Relaxed structures: VMnZn6

Biaxial strain was applied to VMnZn6 in the (001) plane. Positive strain is tensile. The atoms and the rest of the lattice relaxed, so that the only stress is the imposed one.

VMnZn6 (P4/mmm), -0.8% biaxial strain in the (001) plane, spin-polarized, relaxed in PBEsol (GPAW) (doubtful):
{"group": "P4/mmm", "cell": {"a": 3.742, "c": 7.438}, "sites": [["Mn", "1b", 0, 0, 0.5], ["V", "1a", 0, 0, 0], ["Zn", "1c", 0.5, 0.5, 0], ["Zn", "1d", 0.5, 0.5, 0.5], ["Zn", "4i", 0, 0.5, 0.2535]]}

VMnZn6 (P4/mmm), -1.6% biaxial strain in the (001) plane, spin-polarized, relaxed in PBEsol (GPAW) (doubtful):
{"group": "P4/mmm", "cell": {"a": 3.712, "c": 7.496}, "sites": [["Mn", "1b", 0, 0, 0.5], ["V", "1a", 0, 0, 0], ["Zn", "1c", 0.5, 0.5, 0], ["Zn", "1d", 0.5, 0.5, 0.5], ["Zn", "4i", 0, 0.5, 0.2536]]}

VMnZn6 (P4/mmm), -2.4% biaxial strain in the (001) plane, spin-polarized, relaxed in PBEsol (GPAW) (doubtful):
{"group": "P4/mmm", "cell": {"a": 3.682, "c": 7.552}, "sites": [["Mn", "1b", 0, 0, 0.5], ["V", "1a", 0, 0, 0], ["Zn", "1c", 0.5, 0.5, 0], ["Zn", "1d", 0.5, 0.5, 0.5], ["Zn", "4i", 0, 0.5, 0.2536]]}

VMnZn6 (P4/mmm), -2.4% biaxial strain in the (001) plane, other dimensions held, spin-polarized, relaxed in PBEsol (GPAW):
{"group": "P4/mmm", "cell": {"a": 3.682, "c": 7.378}, "sites": [["Mn", "1b", 0, 0, 0.5], ["V", "1a", 0, 0, 0], ["Zn", "1c", 0.5, 0.5, 0], ["Zn", "1d", 0.5, 0.5, 0.5], ["Zn", "4i", 0, 0.5, 0.2539]]}
